Magnetic moments of YCr5Fe7 (Imm2)

The starting structure is Materials Project mp-1216062.

Method
VASP relaxed the atoms and the lattice in PBE, with PBE PAW potentials (Cr_pv, Fe_pv, Y_sv), a 520 eV cutoff, Gaussian smearing of 0.1 eV and 6×6×6 k-points along the computed cell's own vectors. The spins are collinear and spin–orbit coupling is left out, so no moment has an orbital part. An atom's moment is the part within a sphere round it, so the atoms' moments needn't add up to the cell's. In a test, such moments on V to Ni lay typically 0.2 to 0.4 μB from measured ordered moments. In a test, a search of spin orders like the one below ended with antiparallel spins for three in four known antiferromagnets, and with parallel ones for seven in eight ferromagnets.

Computing times, on virtual CPUs of a shared Intel Xeon server
Method | k-points | Work | Runs | Total CPU time
PBE (VASP) | 6×6×6 | 1 cell of 13 atoms, relaxed | 6 | 58 h
A total includes any relaxation, mostly from another method's geometry, and further runs for band edges, spin states, other properties or references, whose cells and meshes can differ.

The PBE formation energy is against the pure elements, each relaxed by the same method, and has no fitted corrections. In a test on known compounds, such values lay typically 0.05 eV per atom from measured enthalpies, and over 0.18 in one case of ten.

Structure
The crystal is orthorhombic (Imm2). Its 13-atom cell in fractional coordinates:
a, b, c = 6.318, 6.318, 6.318 Å; α, β, γ = 136.13°, 98.28°, 97.76°
Cr 0.3654 0.9966 0.3688
Cr 0.6279 0.9966 0.6312
Cr 0.3696 0.3696 0
Cr 0.6333 0.6333 0
Cr 0.7777 0.2777 0.5
Fe 0.9968 0.5 0.9984
Fe 0.9968 0.9984 0.4968
Fe 0.5016 0.9984 0.0016
Fe 0.5016 0.5 0.5032
Fe 0.2232 0.7232 0.5
Fe 0.2263 0.5002 0.7261
Fe 0.774 0.5002 0.2739
Y 0.0058 0.0058 0

Spin moments in μB, in the same order of atoms:
PBE: −0.41 −0.41 −0.30 −0.36 −0.61 1.34 1.34 1.34 1.34 1.97 1.65 1.65 −0.19

Results
Net spin moment of the 13-atom cell: PBE gives 8.08 μB
Formation energy: PBE gives 0.021 eV/atom
Volume: PBE gives 12.47 Å³ per atom

In PBE the state given has antiparallel spins that don't cancel, and no gap or one of under 0.1 eV. Its spins started with sizes of 3 μB on Cr and 3 μB on Fe. The crystal was first relaxed from a start with parallel spins, and two other patterns of signs were then tried at that geometry. The first state is the one given. The nearest other had antiparallel spins that cancel, and lay 24 meV per atom of Cr or Fe above it. An order that wasn't tried may lie lower. The relaxation kept the symmetry of the atoms and their starting spins. Any distortions of under 0.02 Å were then averaged out.

As the formation energy is positive, the crystal is unstable against its elements in this method.